Relaxed structures: Pd2Al3

In Pd2Al3, one Pd atom in 18 was replaced by Zn or Sn. All runs used one cell of 45 atoms, in which the atoms and the lattice relaxed.

Zn substituting for Pd in Pd2Al3 (P-3m1), 1 in 18, relaxed in r2SCAN:
{"group": "R3m", "cell": {"a": 12.683, "c": 15.438}, "sites": [["Al", "3a", 0, 0, 0.2289], ["Al", "3a", 0, 0, 0.5624], ["Al", "3a", 0, 0, 0.8985], ["Al", "9b", 0.1038, 0.5519, 0.3254], ["Al", "9b", 0.1108, 0.2217, 0.3264], ["Al", "9b", 0.1109, 0.5554, 0.6591], ["Al", "9b", 0.2194, 0.4388, 0.4502], ["Al", "9b", 0.2219, 0.4439, 0.1098], ["Al", "9b", 0.2222, 0.4444, 0.778], ["Al", "18c", 0.002, 0.3352, 0.8951], ["Pd", "3a", 0, 0, 0.0595], ["Pd", "3a", 0, 0, 0.3915], ["Pd", "9b", 0.1086, 0.2172, 0.8271], ["Pd", "9b", 0.1096, 0.2193, 0.4976], ["Pd", "9b", 0.1111, 0.2222, 0.1631], ["Pd", "18c", 0.0005, 0.3334, 0.3917], ["Zn", "3a", 0, 0, 0.7277]]}

Zn substituting for Pd in Pd2Al3 (P-3m1), 1 in 18, relaxed in PBEsol:
{"group": "R3m", "cell": {"a": 12.651, "c": 15.402}, "sites": [["Al", "3a", 0, 0, 0.2321], ["Al", "3a", 0, 0, 0.5624], ["Al", "3a", 0, 0, 0.896], ["Al", "9b", 0.1039, 0.5519, 0.6586], ["Al", "9b", 0.1108, 0.5554, 0.9923], ["Al", "9b", 0.1108, 0.2217, 0.6596], ["Al", "9b", 0.2195, 0.439, 0.7835], ["Al", "9b", 0.222, 0.4439, 0.4431], ["Al", "9b", 0.2222, 0.4444, 0.1114], ["Al", "18c", 0.0021, 0.3353, 0.2286], ["Pd", "3a", 0, 0, 0.3933], ["Pd", "3a", 0, 0, 0.7252], ["Pd", "9b", 0.1087, 0.2174, 0.1601], ["Pd", "9b", 0.1096, 0.2192, 0.8305], ["Pd", "9b", 0.1111, 0.2222, 0.496], ["Pd", "18c", 0.0005, 0.3334, 0.7255], ["Zn", "3a", 0, 0, 0.0613]]}

Zn substituting for Pd in Pd2Al3 (P-3m1), 1 in 18, relaxed in HSE06:
{"group": "R3m", "cell": {"a": 12.69, "c": 15.427}, "sites": [["Al", "3a", 0, 0, 0.2326], ["Al", "3a", 0, 0, 0.5622], ["Al", "3a", 0, 0, 0.8955], ["Al", "9b", 0.1026, 0.5513, 0.6583], ["Al", "9b", 0.1108, 0.2215, 0.6596], ["Al", "9b", 0.1108, 0.5554, 0.9922], ["Al", "9b", 0.219, 0.4379, 0.7846], ["Al", "9b", 0.2219, 0.4438, 0.4431], ["Al", "9b", 0.2222, 0.1111, 0.4448], ["Al", "18c", 0.0025, 0.3357, 0.2285], ["Pd", "3a", 0, 0, 0.3935], ["Pd", "3a", 0, 0, 0.7252], ["Pd", "9b", 0.1084, 0.2167, 0.1596], ["Pd", "9b", 0.1095, 0.219, 0.8302], ["Pd", "9b", 0.1111, 0.5555, 0.1625], ["Pd", "18c", 0.0004, 0.3334, 0.7255], ["Zn", "3a", 0, 0, 0.0617]]}

Sn substituting for Pd in Pd2Al3 (P-3m1), 1 in 18, relaxed in r2SCAN:
{"group": "R3m", "cell": {"a": 12.762, "c": 15.493}, "sites": [["Al", "3a", 0, 0, 0.2375], ["Al", "3a", 0, 0, 0.5617], ["Al", "3a", 0, 0, 0.886], ["Al", "9b", 0.0861, 0.5431, 0.6557], ["Al", "9b", 0.1103, 0.5551, 0.9928], ["Al", "9b", 0.1108, 0.2216, 0.6598], ["Al", "9b", 0.2155, 0.4309, 0.7914], ["Al", "9b", 0.2214, 0.1107, 0.4461], ["Al", "9b", 0.2216, 0.4431, 0.4421], ["Al", "18c", 0.0006, 0.3284, 0.5613], ["Pd", "3a", 0, 0, 0.3946], ["Pd", "3a", 0, 0, 0.7219], ["Pd", "9b", 0.1081, 0.2163, 0.1602], ["Pd", "9b", 0.1083, 0.2165, 0.8305], ["Pd", "9b", 0.1111, 0.2222, 0.4965], ["Pd", "18c", 0, 0.3335, 0.0582], ["Sn", "3a", 0, 0, 0.0564]]}

Sn substituting for Pd in Pd2Al3 (P-3m1), 1 in 18, relaxed in PBEsol:
{"group": "R3m", "cell": {"a": 12.728, "c": 15.455}, "sites": [["Al", "3a", 0, 0, 0.2375], ["Al", "3a", 0, 0, 0.5617], ["Al", "3a", 0, 0, 0.8862], ["Al", "9b", 0.086, 0.543, 0.6556], ["Al", "9b", 0.1102, 0.5551, 0.9926], ["Al", "9b", 0.1108, 0.2216, 0.6596], ["Al", "9b", 0.2157, 0.4313, 0.7919], ["Al", "9b", 0.2214, 0.1107, 0.4461], ["Al", "9b", 0.2216, 0.4431, 0.4419], ["Al", "18c", 0.0006, 0.3281, 0.5615], ["Pd", "3a", 0, 0, 0.395], ["Pd", "3a", 0, 0, 0.7221], ["Pd", "9b", 0.1081, 0.2163, 0.83], ["Pd", "9b", 0.1084, 0.2167, 0.1599], ["Pd", "9b", 0.1111, 0.5556, 0.1626], ["Pd", "18c", 0, 0.3332, 0.7253], ["Sn", "3a", 0, 0, 0.0563]]}

Sn substituting for Pd in Pd2Al3 (P-3m1), 1 in 18, relaxed in HSE06:
{"group": "R3m", "cell": {"a": 12.765, "c": 15.472}, "sites": [["Al", "3a", 0, 0, 0.2286], ["Al", "3a", 0, 0, 0.5532], ["Al", "3a", 0, 0, 0.905], ["Al", "9b", 0.0858, 0.5429, 0.3221], ["Al", "9b", 0.1101, 0.5551, 0.6591], ["Al", "9b", 0.1106, 0.2212, 0.3263], ["Al", "9b", 0.2152, 0.4303, 0.4585], ["Al", "9b", 0.2213, 0.1106, 0.1128], ["Al", "9b", 0.2214, 0.4429, 0.1087], ["Al", "18c", 0.0006, 0.3279, 0.2281], ["Pd", "3a", 0, 0, 0.062], ["Pd", "3a", 0, 0, 0.3891], ["Pd", "9b", 0.1077, 0.2153, 0.8258], ["Pd", "9b", 0.1081, 0.2161, 0.4965], ["Pd", "9b", 0.1111, 0.2222, 0.1627], ["Pd", "18c", 0.0001, 0.3332, 0.0587], ["Sn", "3a", 0, 0, 0.7239]]}
